Orthorhombic Pb2SSe from first principles

The starting structure is that of PbS (Fm-3m), with 1/2 of the S replaced by Se in one ordered arrangement.

VASP relaxed the cell in r2SCAN, with PBE PAW potentials (S, Se, Pb_d), a 450 eV cutoff, Gaussian smearing of 0.02 eV. That geometry also served for the hybrid HSE06 (VASP) and LDA+SOC (VASP). A copy was also relaxed with PBEsol (Quantum ESPRESSO).

Computing times, on virtual CPUs of a shared Intel Xeon server
Method | k-points | One run
r2SCAN (VASP) | 4×4×4 | not given
r2SCAN (GPAW) | 4×4×4 | 13 min on 6 CPUs
PBEsol (Quantum ESPRESSO) | 4×4×4 | not given
LDA+SOC (VASP) | 4×4×4 | not given
r2SCAN+rVV10 (VASP) | 4×4×4 | not given
HSE06 (VASP) | 2×2×2 | not given
One run is the wall time to compute the 16-atom cell from scratch, at fixed geometry with those k-points, plus any analysis of its bands, orbitals and charges, which differs between methods. Semilocal runs correct the energies, forces and stresses of HSE06 (VASP) for a coarse k-mesh, and a single run's time leaves them out.

The formation energy's elemental references include the S8 molecule. The HSE06 k-mesh is coarse, which can put its gap about 0.05 eV off.

Property | Method and value
Band gap (eV) | r2SCAN gives 0.66, HSE06 gives 0.83, PBEsol gives 0.15, LDA+SOC gives 0.06
Formation energy (eV/atom) | r2SCAN gives −0.674, PBEsol gives −0.547
Volume per atom (Å³) | r2SCAN gives 28.06, PBEsol gives 26.98

In r2SCAN the gap is nearly direct; the valence edge is mainly Se p, Pb s and S p; the conduction edge is mainly Pb p.

The measured band gap is 0.325 eV at 300 K (quoted by Dudarev, 2023; on samples of about this composition whose sites are disordered), while HSE06 gives 0.83 eV.

At 0 K, the machine-learned potential PET-MAD-S 1.6 finds a vibration that is very soft or unstable.

{"space_group": "Fmmm (No. 69)", "abc_angstrom": [8.589, 12.159, 17.197], "angles": [90, 90, 90], "sites": [["S", "8i", 0, 0, 0.1263], ["S", "8e", 0.25, 0.25, 0], ["Se", "8i", 0, 0, 0.3774], ["Se", "8f", 0.25, 0.25, 0.25], ["Pb", "16m", 0, 0.2456, 0.1212], ["Pb", "8d", 0.25, 0, 0.25], ["Pb", "8g", 0.2432, 0, 0]]}